Relaxed structures: HfFe4Ge6

Films of HfFe4Ge6 were cut with (001) or (100) faces. Each has the bulk's composition, and bare surfaces. Indices refer to the conventional cell of the ordered crystal (I-42m). The in-plane lattice was held at the bulk's, and all atoms relaxed.

The (001) surface of HfFe4Ge6 (I-42m), 8.6 Å film, relaxed in r2SCAN:
22
Lattice="6.0711 0 0 0 6.0711 0 0 0 20.8858" pbc="T T F"
Ge 1.232 1.232 6.578
Ge 4.839 4.839 6.578
Fe 5.053 1.018 7.584
Fe 1.018 5.053 7.584
Ge 3.036 0 8.161
Ge 0 3.036 8.161
Hf 3.036 3.036 8.553
Fe 0.976 0.976 9.025
Fe 5.095 5.095 9.025
Ge 4.895 1.176 9.978
Ge 1.176 4.895 9.978
Ge 1.86 1.86 10.908
Ge 4.212 4.212 10.908
Fe 4.012 2.059 11.861
Fe 2.059 4.012 11.861
Hf 0 0 12.332
Ge 3.036 0 12.725
Ge 0 3.036 12.725
Fe 2.018 2.018 13.302
Fe 4.053 4.053 13.302
Ge 4.268 1.803 14.308
Ge 1.803 4.268 14.308

The (001) surface of HfFe4Ge6 (I-42m), 8.6 Å film, relaxed in PBEsol:
22
Lattice="6.0487 0 0 0 6.0487 0 0 0 20.8858" pbc="T T F"
Ge 1.211 1.211 6.567
Ge 4.838 4.838 6.567
Fe 5.021 1.027 7.59
Fe 1.027 5.021 7.59
Ge 3.024 0 8.176
Ge 0 3.024 8.176
Hf 3.024 3.024 8.541
Fe 0.977 0.977 9.008
Fe 5.071 5.071 9.008
Ge 4.879 1.169 9.991
Ge 1.169 4.879 9.991
Ge 1.855 1.855 10.895
Ge 4.194 4.194 10.895
Fe 4.002 2.047 11.878
Fe 2.047 4.002 11.878
Hf 0 0 12.345
Ge 3.024 0 12.71
Ge 0 3.024 12.71
Fe 1.997 1.997 13.296
Fe 4.052 4.052 13.296
Ge 4.235 1.814 14.319
Ge 1.814 4.235 14.319

The (100) surface of HfFe4Ge6 (I-42m), 9.1 Å film, spin-polarized, relaxed in r2SCAN (doubtful):
33
Lattice="8.6529 0 0 0 6.0711 0 0 0 21.1877" pbc="T T F"
Fe 8.084 2.014 6.448
Fe 0.569 4.057 6.448
Ge 2.01 2.135 6.499
Ge 6.643 3.936 6.499
Ge 4.326 0 7.425
Ge 0 0 7.573
Hf 4.326 3.036 7.781
Fe 0.682 1.958 8.625
Ge 6.877 1.95 8.555
Ge 1.776 4.121 8.555
Fe 7.971 4.113 8.625
Ge 2.557 1.046 9.509
Fe 4.977 1.075 9.495
Fe 3.676 4.996 9.495
Ge 6.096 5.025 9.509
Hf 0 0 10.594
Ge 0 3.036 10.594
Ge 4.326 3.036 10.594
Ge 6.096 1.046 11.679
Fe 3.676 1.075 11.693
Ge 2.557 5.025 11.679
Fe 4.977 4.996 11.693
Ge 1.776 1.95 12.633
Fe 7.971 1.958 12.563
Fe 0.682 4.113 12.563
Ge 6.877 4.121 12.633
Hf 4.326 3.036 13.407
Ge 0 0 13.615
Ge 4.326 0 13.763
Fe 0.569 2.014 14.74
Ge 6.643 2.135 14.689
Ge 2.01 3.936 14.689
Fe 8.084 4.057 14.74

The (100) surface of HfFe4Ge6 (I-42m), 9.1 Å film, spin-polarized, relaxed in PBEsol:
33
Lattice="8.6382 0 0 0 6.0487 0 0 0 21.1877" pbc="T T F"
Ge 1.966 2.07 6.542
Ge 6.673 3.978 6.542
Fe 8.055 2.044 6.555
Fe 0.583 4.004 6.555
Ge 4.319 0 7.431
Ge 0 0 7.539
Hf 4.319 3.024 7.788
Fe 0.66 1.947 8.638
Ge 6.87 1.962 8.647
Ge 1.768 4.087 8.647
Fe 7.978 4.102 8.638
Ge 2.543 1.038 9.49
Fe 4.962 1.069 9.509
Fe 3.677 4.98 9.509
Ge 6.096 5.011 9.49
Hf 0 0 10.594
Ge 0 3.024 10.594
Ge 4.319 3.024 10.594
Ge 6.096 1.038 11.698
Fe 3.677 1.069 11.679
Ge 2.543 5.011 11.698
Fe 4.962 4.98 11.679
Ge 1.768 1.962 12.54
Ge 6.87 4.087 12.54
Fe 7.978 1.947 12.55
Fe 0.66 4.102 12.55
Hf 4.319 3.024 13.399
Ge 0 0 13.649
Ge 4.319 0 13.756
Fe 0.583 2.044 14.632
Ge 6.673 2.07 14.645
Ge 1.966 3.978 14.645
Fe 8.055 4.004 14.632
